Relaxed structures: CoNiSi2

In CoNiSi2, every Ni atom was replaced by Zr, Pd, Ir or Pt. Each began in the structure of CoNiSi2, and the atoms and the lattice relaxed within its symmetry.

CoZrSi2 (Pmn21), relaxed in PBE (VASP):
{"group": "Pmn2_1", "cell": {"a": 3.83, "b": 5.762, "c": 5.185}, "sites": [["Co", "2a", 0, 0.0949, 0.603], ["Si", "2a", 0, 0.1352, 0.1159], ["Si", "2a", 0, 0.7538, 0.8938], ["Zr", "2a", 0, 0.5893, 0.3872]]}

CoZrSi2 (Pmn21), relaxed in LDA (SIESTA):
{"group": "Pmn2_1", "cell": {"a": 3.774, "b": 5.667, "c": 5.096}, "sites": [["Co", "2a", 0, 0.0963, 0.6057], ["Si", "2a", 0, 0.1349, 0.1144], ["Si", "2a", 0, 0.7529, 0.8935], ["Zr", "2a", 0, 0.5899, 0.3864]]}

CoIrSi2 (P21), relaxed in LDA (SIESTA):
{"group": "P2_1", "cell": {"a": 4.538, "b": 4.572, "c": 4.55, "beta": 90.2}, "sites": [["Co", "2a", 0.0932, 0.3441, 0.8481], ["Ir", "2a", 0.3944, 0.1484, 0.3451], ["Si", "2a", 0.0884, 0.8495, 0.677], ["Si", "2a", 0.3921, 0.6579, 0.1483]]}

CoPtSi2 (P21), relaxed in LDA (SIESTA):
{"group": "P2_1", "cell": {"a": 4.522, "b": 4.614, "c": 4.696, "beta": 91.62}, "sites": [["Co", "2a", 0.1631, 0.6691, 0.9138], ["Pt", "2a", 0.3352, 0.3399, 0.4185], ["Si", "2a", 0.1449, 0.8399, 0.3713], ["Si", "2a", 0.3357, 0.1511, 0.9243]]}

CoPdSi2 (P21), held on the lattice of CoNiSi2, relaxed in PBE (VASP):
{"group": "P2_1", "cell": {"a": 4.459, "b": 4.465, "c": 4.469, "beta": 90.29}, "sites": [["Co", "2a", 0.1003, 0.3437, 0.8441], ["Pd", "2a", 0.4047, 0.1475, 0.3513], ["Si", "2a", 0.0827, 0.852, 0.6689], ["Si", "2a", 0.3837, 0.6568, 0.1399]]}

CoPdSi2 (P21), held on the lattice of CoNiSi2, relaxed in LDA (SIESTA):
{"group": "P2_1", "cell": {"a": 4.382, "b": 4.39, "c": 4.392, "beta": 90.25}, "sites": [["Co", "2a", 0.0998, 0.3435, 0.8439], ["Pd", "2a", 0.4057, 0.1482, 0.3509], ["Si", "2a", 0.0824, 0.8515, 0.6682], ["Si", "2a", 0.3842, 0.6568, 0.1403]]}
